Relaxed structures: NiF2

One point defect at a time was put into NiF2: Ni vacancy; H interstitial; O interstitial. The perfect cell has 24 atoms. Its lattice was held, and the atoms relaxed.

A neutral Ni vacancy in NiF2 (P42/mnm), 24-atom cell, spin-polarized, relaxed in PBEsol (VASP):
{"group": "Immm", "cell": {"a": 6.547, "b": 6.547, "c": 12.159}, "sites": [["F", "4g", 0, 0.1861, 0], ["F", "4h", 0, 0.1953, 0.5], ["F", "8l", 0, 0.1966, 0.2455], ["F", "8m", 0.1938, 0.5, 0.3733], ["F", "8m", 0.2108, 0.5, 0.135], ["Ni", "2b", 0, 0.5, 0.5], ["Ni", "4i", 0, 0, 0.1204], ["Ni", "4i", 0, 0, 0.3718], ["Ni", "4j", 0, 0.5, 0.2422]]}

A neutral H interstitial in NiF2 (P42/mnm), 24-atom cell, spin-polarized, relaxed in PBEsol (VASP):
{"group": "C2/m", "cell": {"a": 9.258, "b": 12.159, "c": 6.547, "beta": 135.0}, "sites": [["F", "4i", 0.0332, 0, 0.3588], ["F", "4i", 0.0693, 0.5, 0.347], ["F", "8j", 0.0489, 0.2468, 0.3275], ["F", "8j", 0.2171, 0.3751, 0.1627], ["F", "8j", 0.2254, 0.1239, 0.1745], ["H", "2c", 0, 0, 0.5], ["Ni", "4e", 0.25, 0.25, 0], ["Ni", "4i", 0.2283, 0.5, 0.9724], ["Ni", "8j", 0.2478, 0.3712, 0.4962]]}

A neutral O interstitial in NiF2 (P42/mnm), 24-atom cell, spin-polarized, relaxed in PBEsol (VASP):
25
Lattice="4.6291 4.6291 0 4.6292 -4.6292 0 -4.6291 0 -6.0793" pbc="T T T"
Ni 0.045 0.069 -6.061
F 1.463 1.448 -6.078
Ni 2.41 -2.217 -4.559
F 0.027 -2.128 -4.559
O 0.912 -0.875 -4.559
F 3.542 0.707 -4.559
F -0.819 1.042 -4.559
Ni 2.336 2.391 -4.559
F 0.911 3.734 -4.559
Ni 0.045 0.069 -3.058
F 1.568 -3.281 -3.024
F 3.283 -1.351 -3.005
Ni 4.688 0.035 -3.029
F 1.463 1.448 -3.041
F 3.111 3.438 -2.989
F 0.915 -0.901 -1.562
F 3.828 -3.603 -1.492
Ni 2.357 -2.266 -1.521
F 5.544 -0.901 -1.478
F 3.828 1.026 -1.548
Ni 2.357 2.363 -1.519
F 3.112 -1.191 -0.051
Ni 0.059 0.035 -0.01
F 1.568 1.348 -0.015
F 3.283 3.278 -0.035
